Relaxed structures: Li2BiSbS4

In Li2BiSbS4, every S atom was replaced by O or Te. Each began in the structure of Li2BiSbS4, and the atoms and the lattice relaxed within its symmetry.

Li2BiSbS4 (Pmma), unstable to distortion according to a learned potential, relaxed in r2SCAN (VASP):
{"group": "Pmma", "cell": {"a": 5.556, "b": 5.352, "c": 11.152}, "sites": [["Bi", "2f", 0.25, 0.5, 0.1233], ["Li", "2e", 0.25, 0, 0.3743], ["Li", "2e", 0.25, 0, 0.8642], ["S", "2e", 0.25, 0, 0.1283], ["S", "2e", 0.25, 0, 0.6241], ["S", "2f", 0.25, 0.5, 0.3816], ["S", "2f", 0.25, 0.5, 0.8716], ["Sb", "2f", 0.25, 0.5, 0.6207]]}

Li2BiSbTe4 (Pmma), unstable to distortion according to a learned potential, relaxed in LDA (SIESTA):
{"group": "Pmma", "cell": {"a": 6.124, "b": 5.997, "c": 12.25}, "sites": [["Bi", "2f", 0.25, 0.5, 0.124], ["Li", "2e", 0.25, 0, 0.3759], ["Li", "2e", 0.25, 0, 0.8741], ["Sb", "2f", 0.25, 0.5, 0.6227], ["Te", "2e", 0.25, 0, 0.1259], ["Te", "2e", 0.25, 0, 0.6246], ["Te", "2f", 0.25, 0.5, 0.3778], ["Te", "2f", 0.25, 0.5, 0.8709]]}
